Computed properties of FeCoPt2 (Pmmm)

The starting structure is that of CoPt (P4/mmm), with half of the Co replaced by Fe in one ordered arrangement.

Method
The geometry is from PBE (Quantum ESPRESSO, 45 Ry cutoff) under symmetry constraints. Single-point runs followed with all-electron PBEsol (FLEUR). Values from the machine-learned potential PET-OMat-S follow a separate relaxation.

Computing times, on virtual CPUs of a shared server
Method | k-points | One run
PBE (Quantum ESPRESSO) | 13×10×7 | 6.5 min on 8 CPUs
PBEsol (FLEUR) | 13×10×7 | not given
PET-OMat-S | n/a | under 1 s on 1 CPU
One run is the wall time to compute the 4-atom cell from scratch, at fixed geometry with those k-points, plus any analysis of its bands, orbitals and charges, which differs between methods.

The density of states is a broadened average over interpolated bands, and can be 20% or more from the value at the Fermi level itself. The Fermi velocity is from interpolated bands, which at times puts it 10 to 20% too low. Bulk FeCoPt2 was computed with parallel spins. At its relaxed geometry under PBE, the lower of two antiparallel starts ends within 15 meV per magnetic atom, so the true order is left open. A review of the runs doubts the spin moment per atom, density of states, mean Fermi velocity and formation energy from PBE (Quantum ESPRESSO), as the run may have ended in a false, metastable or unconverged electronic or spin state.

Properties
Property | PBE | PET-OMat-S | PBEsol
Formation energy (eV/atom) | 0.045 | −0.171 | n/a
Spin moment per atom (μB) | 0.54 | n/a | 1.38
Volume per atom (Å³) | 13.22 | 13.11 | n/a
Bulk modulus (GPa) | n/a | 66 | n/a
Density of states at E_F (states/eV per atom) | 1.77 | n/a | 1.03
Mean Fermi velocity (10⁵ m/s) | 2.2 | n/a | 3.0

It has no band gap in PBE, and the states at the Fermi level are mainly Fe d, Co d and Pt d. In VASP, PBE converged to another spin state. The force field EAM disagrees on the bulk modulus, giving 224 GPa.

Stability
At 0 K, PET-OMat-S finds no imaginary vibration in a supercell of 64 atoms. In PBE it is unstable against its elements.

Structure
The crystal is orthorhombic (Pmmm). Its primitive cell in extended XYZ format, in Å:
4
Lattice="2.6782 0 0 0 3.6871 0 0 0 5.3536" pbc="T T T"
Fe 0 0 2.677
Co 0 0 0
Pt 1.339 1.844 1.349
Pt 1.339 1.844 4.004